Relaxed structures: Cs2IrFCl5

Films of Cs2IrFCl5 with (100) faces were cut to different thicknesses. Each has the bulk's composition, and bare surfaces. Indices refer to the conventional cell of the ordered crystal (I4mm). On the cubic axes of the simpler crystal in which F and Cl aren't told apart, (100) is of the type {110}. The in-plane lattice was held at the bulk's, and all atoms relaxed.

Cs2IrFCl5 (I4mm), spin-polarized, relaxed in r2SCAN+D3(BJ):
{"group": "I4mm", "cell": {"a": 7.116, "c": 10.088}, "sites": [["Cl", "2a", 0, 0, 0.0187], ["Cl", "8c", 0.232, 0.232, 0.2516], ["Cs", "4b", 0, 0.5, 0.0007], ["F", "2a", 0, 0, 0.4403], ["Ir", "2a", 0, 0, 0.2465]]}

The (100) surface of Cs2IrFCl5 (I4mm), 3.6 Å film, spin-polarized, relaxed in r2SCAN:
9
Lattice="10.1802 0 0 0 7.2242 0 0 0 16.2777" pbc="T T F"
Cl 2.525 1.965 6.475
Cl 2.525 5.26 6.475
Cs 0.294 0 8.139
Cs 4.778 0 8.139
F 0.637 3.612 8.139
Ir 2.582 3.612 8.139
Cl 4.89 3.612 8.139
Cl 2.525 1.965 9.803
Cl 2.525 5.26 9.803

The (100) surface of Cs2IrFCl5 (I4mm), 3.6 Å film, spin-polarized, relaxed in PBEsol:
9
Lattice="10.0852 0 0 0 7.1038 0 0 0 16.2777" pbc="T T F"
Cl 2.505 1.924 6.485
Cl 2.505 5.18 6.485
Cs 0.321 0 8.139
Cs 4.708 0 8.139
F 0.603 3.552 8.139
Ir 2.556 3.552 8.139
Cl 4.85 3.552 8.139
Cl 2.505 1.924 9.793
Cl 2.505 5.18 9.793

The (100) surface of Cs2IrFCl5 (I4mm), 3.6 Å film, spin-polarized, relaxed in r2SCAN+D3(BJ):
9
Lattice="10.0844 0 0 0 7.1166 0 0 0 16.2777" pbc="T T F"
Cl 2.501 1.917 6.472
Cl 2.501 5.2 6.472
Cs 0.245 0 8.139
Cs 4.776 0 8.139
F 0.61 3.558 8.139
Ir 2.557 3.558 8.139
Cl 4.867 3.558 8.139
Cl 2.501 1.917 9.806
Cl 2.501 5.2 9.806

The (100) surface of Cs2IrFCl5 (I4mm), 7.1 Å film, spin-polarized, relaxed in r2SCAN:
18
Lattice="10.1802 0 0 0 7.2242 0 0 0 19.8296" pbc="T T F"
Cl 2.459 1.981 6.635
Cl 2.459 5.243 6.635
Cs 0.136 0 8.187
Cl 4.874 3.612 8.174
Cs 4.958 0 8.29
Ir 2.577 3.612 8.278
F 0.63 3.612 8.462
Cl 7.683 1.666 9.877
Cl 7.683 5.558 9.877
Cl 2.592 1.946 9.953
Cl 2.592 5.278 9.953
F 5.72 0 11.367
Cs 10.048 3.612 11.539
Ir 7.668 0 11.551
Cs 5.226 3.612 11.642
Cl 9.964 0 11.656
Cl 7.549 1.631 13.194
Cl 7.549 5.593 13.194

The (100) surface of Cs2IrFCl5 (I4mm), 7.1 Å film, spin-polarized, relaxed in PBEsol:
18
Lattice="10.0852 0 0 0 7.1038 0 0 0 19.8296" pbc="T T F"
Cl 2.452 1.935 6.702
Cl 2.452 5.169 6.702
Cs 0.15 0 8.221
Cl 4.84 3.552 8.219
Cs 4.886 0 8.337
Ir 2.556 3.552 8.338
F 0.598 3.552 8.478
Cl 7.606 1.642 9.83
Cl 7.606 5.462 9.83
Cl 2.564 1.91 10
Cl 2.564 5.194 10
F 5.64 0 11.351
Ir 7.599 0 11.492
Cs 9.929 3.552 11.493
Cl 9.882 0 11.611
Cs 5.192 3.552 11.608
Cl 7.494 1.617 13.128
Cl 7.494 5.487 13.128

The (100) surface of Cs2IrFCl5 (I4mm), 7.1 Å film, spin-polarized, relaxed in r2SCAN+D3(BJ):
18
Lattice="10.0844 0 0 0 7.1166 0 0 0 19.8296" pbc="T T F"
Cl 2.442 1.933 6.62
Cl 2.442 5.184 6.62
Cs 0.1 0 8.173
Cl 4.85 3.558 8.175
Cs 4.94 0 8.267
Ir 2.553 3.558 8.268
F 0.606 3.558 8.444
Cl 7.605 1.665 9.889
Cl 2.563 1.893 9.94
Cl 2.563 5.224 9.94
Cl 7.605 5.451 9.889
F 5.648 0 11.386
Ir 7.596 0 11.562
Cs 9.982 3.558 11.563
Cl 9.892 0 11.654
Cs 5.143 3.558 11.657
Cl 7.484 1.626 13.209
Cl 7.484 5.491 13.209

The (100) surface of Cs2IrFCl5 (I4mm), 10.7 Å film, spin-polarized, relaxed in r2SCAN:
27
Lattice="10.1802 0 0 0 7.2242 0 0 0 23.3815" pbc="T T F"
Cl 2.458 1.969 6.531
Cl 2.458 5.255 6.531
Cl 4.868 3.612 8.1
Cs 0.114 0 8.178
Ir 2.568 3.612 8.164
Cs 4.957 0 8.265
F 0.627 3.612 8.332
Cl 2.573 1.946 9.829
Cl 2.573 5.278 9.829
Cl 7.634 1.648 10.026
Cl 7.634 5.576 10.026
F 5.72 0 11.691
Ir 7.682 0 11.691
Cl 9.986 0 11.691
Cs 0.018 3.612 11.691
Cs 5.13 3.612 11.691
Cl 7.634 1.648 13.356
Cl 7.634 5.576 13.356
Cl 2.573 1.946 13.553
Cl 2.573 5.278 13.553
F 0.627 3.612 15.05
Cs 4.957 0 15.117
Cs 0.114 0 15.204
Ir 2.568 3.612 15.218
Cl 4.868 3.612 15.282
Cl 2.458 1.969 16.851
Cl 2.458 5.255 16.851

The (100) surface of Cs2IrFCl5 (I4mm), 10.7 Å film, spin-polarized, relaxed in PBEsol:
27
Lattice="10.0852 0 0 0 7.1038 0 0 0 23.3815" pbc="T T F"
Cl 2.455 1.92 6.627
Cl 2.455 5.184 6.627
Cs 0.116 0 8.249
Ir 2.546 3.552 8.248
Cl 4.834 3.552 8.178
Cs 4.907 0 8.372
F 0.592 3.552 8.369
Cl 2.539 1.911 9.899
Cl 2.539 5.193 9.899
Cl 7.568 1.629 10.032
Cl 7.568 5.475 10.032
F 5.64 0 11.691
Ir 7.611 0 11.691
Cl 9.903 0 11.691
Cs 5.111 3.552 11.691
Cs 10.061 3.552 11.691
Cl 7.568 1.629 13.35
Cl 7.568 5.475 13.35
Cl 2.539 1.911 13.482
Cl 2.539 5.193 13.482
Cs 4.907 0 15.01
F 0.592 3.552 15.013
Cs 0.116 0 15.132
Ir 2.546 3.552 15.133
Cl 4.834 3.552 15.204
Cl 2.455 1.92 16.754
Cl 2.455 5.184 16.754

The (100) surface of Cs2IrFCl5 (I4mm), 10.7 Å film, spin-polarized, relaxed in r2SCAN+D3(BJ):
27
Lattice="10.0844 0 0 0 7.1166 0 0 0 23.3815" pbc="T T F"
Cl 2.438 1.922 6.545
Cl 2.438 5.194 6.545
Cl 4.844 3.558 8.121
Cs 0.079 0 8.178
Ir 2.545 3.558 8.182
Cs 4.936 0 8.266
F 0.602 3.558 8.345
Cl 2.547 1.895 9.847
Cl 2.547 5.221 9.847
Cl 7.564 1.644 10.022
Cl 7.564 5.473 10.022
F 5.648 0 11.691
Ir 7.611 0 11.691
Cl 9.913 0 11.691
Cs 0.017 3.558 11.691
Cs 5.076 3.558 11.691
Cl 7.564 1.644 13.359
Cl 7.564 5.473 13.359
Cl 2.547 1.895 13.534
Cl 2.547 5.221 13.534
F 0.602 3.558 15.036
Cs 4.936 0 15.116
Cs 0.079 0 15.203
Ir 2.545 3.558 15.199
Cl 4.844 3.558 15.261
Cl 2.438 1.922 16.837
Cl 2.438 5.194 16.837

The (100) surface of Cs2IrFCl5 (I4mm), 14.2 Å film, spin-polarized, relaxed in r2SCAN:
36
Lattice="10.1802 0 0 0 7.2242 0 0 0 26.9334" pbc="T T F"
Cl 2.471 1.973 6.525
Cl 2.471 5.251 6.525
Cs 0.123 0 8.127
Cl 4.868 3.612 8.111
Ir 2.57 3.612 8.161
Cs 4.958 0 8.259
F 0.627 3.612 8.319
Cl 2.563 1.944 9.827
Cl 2.563 5.28 9.827
Cl 7.665 1.66 9.916
Cl 7.665 5.564 9.916
F 5.721 0 11.495
Ir 7.677 0 11.571
Cl 9.978 0 11.641
Cs 0.001 3.612 11.634
Cs 5.087 3.612 11.685
Cl 7.589 1.643 13.228
Cl 7.589 5.581 13.228
Cl 2.499 1.969 13.705
Cl 2.499 5.255 13.705
Cs 10.177 0 15.248
Cs 5.091 0 15.299
Cl 4.888 3.612 15.292
F 0.631 3.612 15.439
Ir 2.586 3.612 15.363
Cl 2.574 1.952 17.017
Cl 2.574 5.273 17.017
Cl 7.653 1.668 17.106
Cl 7.653 5.556 17.106
F 5.717 0 18.614
Cs 10.048 3.612 18.675
Ir 7.66 0 18.772
Cl 9.958 0 18.823
Cs 5.214 3.612 18.806
Cl 7.561 1.639 20.408
Cl 7.561 5.585 20.408

The (100) surface of Cs2IrFCl5 (I4mm), 14.2 Å film, spin-polarized, relaxed in PBEsol:
36
Lattice="10.0852 0 0 0 7.1038 0 0 0 26.9334" pbc="T T F"
Cl 2.474 1.924 6.649
Cl 2.474 5.18 6.649
Cs 0.127 0 8.224
Cl 4.834 3.552 8.225
Ir 2.549 3.552 8.275
Cs 4.908 0 8.394
F 0.595 3.552 8.376
Cl 7.602 1.643 9.941
Cl 2.525 1.908 9.927
Cl 2.525 5.195 9.927
Cl 7.602 5.461 9.941
F 5.64 0 11.512
Ir 7.606 0 11.587
Cl 9.895 0 11.666
Cs 5.049 3.552 11.723
Cs 10.061 3.552 11.688
Cl 7.519 1.625 13.238
Cl 7.519 5.479 13.238
Cl 2.477 1.927 13.696
Cl 2.477 5.177 13.696
Cs 0.006 0 15.21
Cs 5.019 0 15.246
Ir 2.563 3.552 15.347
Cl 4.853 3.552 15.268
F 0.597 3.552 15.421
Cl 7.568 1.644 17.007
Cl 2.559 1.909 16.992
Cl 2.559 5.195 16.992
Cl 7.568 5.46 17.007
Cs 9.95 3.552 18.54
F 5.638 0 18.557
Ir 7.591 0 18.658
Cl 9.877 0 18.708
Cs 5.169 3.552 18.709
Cl 7.517 1.628 20.284
Cl 7.517 5.476 20.284

The (100) surface of Cs2IrFCl5 (I4mm), 14.2 Å film, spin-polarized, relaxed in r2SCAN+D3(BJ):
36
Lattice="10.0844 0 0 0 7.1166 0 0 0 26.9334" pbc="T T F"
Cl 2.446 1.925 6.555
Cl 2.446 5.191 6.555
Cl 4.84 3.558 8.143
Cs 0.082 0 8.153
Ir 2.542 3.558 8.196
Cs 4.931 0 8.279
F 0.599 3.558 8.349
Cl 2.535 1.894 9.861
Cl 2.535 5.222 9.861
Cl 7.583 1.655 9.955
Cl 7.583 5.461 9.955
F 5.65 0 11.569
Ir 7.608 0 11.614
Cl 9.909 0 11.662
Cs 0.003 3.558 11.679
Cs 5.05 3.558 11.7
Cl 7.537 1.638 13.277
Cl 7.537 5.479 13.277
Cl 2.494 1.921 13.657
Cl 2.494 5.196 13.657
Cs 0.008 0 15.234
Cs 5.046 0 15.254
Ir 2.566 3.558 15.319
Cl 4.866 3.558 15.271
F 0.608 3.558 15.365
Cl 2.541 1.903 16.979
Cl 2.541 5.214 16.979
Cl 7.577 1.664 17.072
Cl 7.577 5.452 17.072
F 5.641 0 18.584
Ir 7.585 0 18.737
Cs 9.973 3.558 18.654
Cl 9.882 0 18.79
Cs 5.124 3.558 18.78
Cl 7.488 1.633 20.378
Cl 7.488 5.484 20.378
